Relaxed structures: KNaNb2O6

In KNaNb2O6, every K atom was replaced by Li, Rb or Cs. Each began in the structure of KNaNb2O6, and the atoms and the lattice relaxed within its symmetry.

RbNaNb2O6 (started in Pm), relaxed in PBEsol (doubtful: it relaxed to a cell whose proportions differ from the given one's by over 8%):
{"group": "Pmm2", "cell": {"a": 3.957, "b": 7.904, "c": 4.115}, "sites": [["Na", "1b", 0, 0.5, 0.9409], ["Nb", "2h", 0.5, 0.2544, 0.4808], ["O", "1c", 0.5, 0, 0.5205], ["O", "1d", 0.5, 0.5, 0.5457], ["O", "2g", 0, 0.2573, 0.5308], ["O", "2h", 0.5, 0.2614, 0.0335], ["Rb", "1a", 0, 0, 0.0031]]}

CsNaNb2O6 (started in Pm), relaxed in PBEsol (doubtful: it relaxed to a cell whose proportions differ from the given one's by over 8%):
{"group": "Pmm2", "cell": {"a": 3.791, "b": 7.636, "c": 5.252}, "sites": [["Cs", "1a", 0, 0, 0.965], ["Na", "1b", 0, 0.5, 0.8804], ["Nb", "2h", 0.5, 0.2606, 0.4443], ["O", "1c", 0.5, 0, 0.477], ["O", "1d", 0.5, 0.5, 0.583], ["O", "2g", 0, 0.2535, 0.544], ["O", "2h", 0.5, 0.2928, 0.1092]]}

RbNaNb2O6 (Pm), held on the lattice of KNaNb2O6, relaxed in r2SCAN:
{"group": "Pm", "cell": {"a": 4.052, "b": 3.941, "c": 7.974, "beta": 90.42}, "sites": [["Na", "1a", 0.952, 0, 0.5052], ["Nb", "1b", 0.4828, 0.5, 0.7479], ["Nb", "1b", 0.4872, 0.5, 0.2585], ["O", "1a", 0.5274, 0, 0.7289], ["O", "1a", 0.532, 0, 0.2465], ["O", "1b", 0.0262, 0.5, 0.729], ["O", "1b", 0.0297, 0.5, 0.2531], ["O", "1b", 0.5174, 0.5, 0.9871], ["O", "1b", 0.5402, 0.5, 0.4914], ["Rb", "1a", 0.0056, 0, 0.9965]]}

RbNaNb2O6 (Pm), held on the lattice of KNaNb2O6, relaxed in PBEsol:
{"group": "Pm", "cell": {"a": 4.02, "b": 3.938, "c": 7.96, "beta": 90.31}, "sites": [["Na", "1a", 0.9623, 0, 0.5047], ["Nb", "1b", 0.4865, 0.5, 0.7481], ["Nb", "1b", 0.4898, 0.5, 0.2574], ["O", "1a", 0.5259, 0, 0.7298], ["O", "1a", 0.5292, 0, 0.2462], ["O", "1b", 0.0228, 0.5, 0.7303], ["O", "1b", 0.0253, 0.5, 0.2513], ["O", "1b", 0.5176, 0.5, 0.9881], ["O", "1b", 0.5351, 0.5, 0.4917], ["Rb", "1a", 0.006, 0, 0.9965]]}
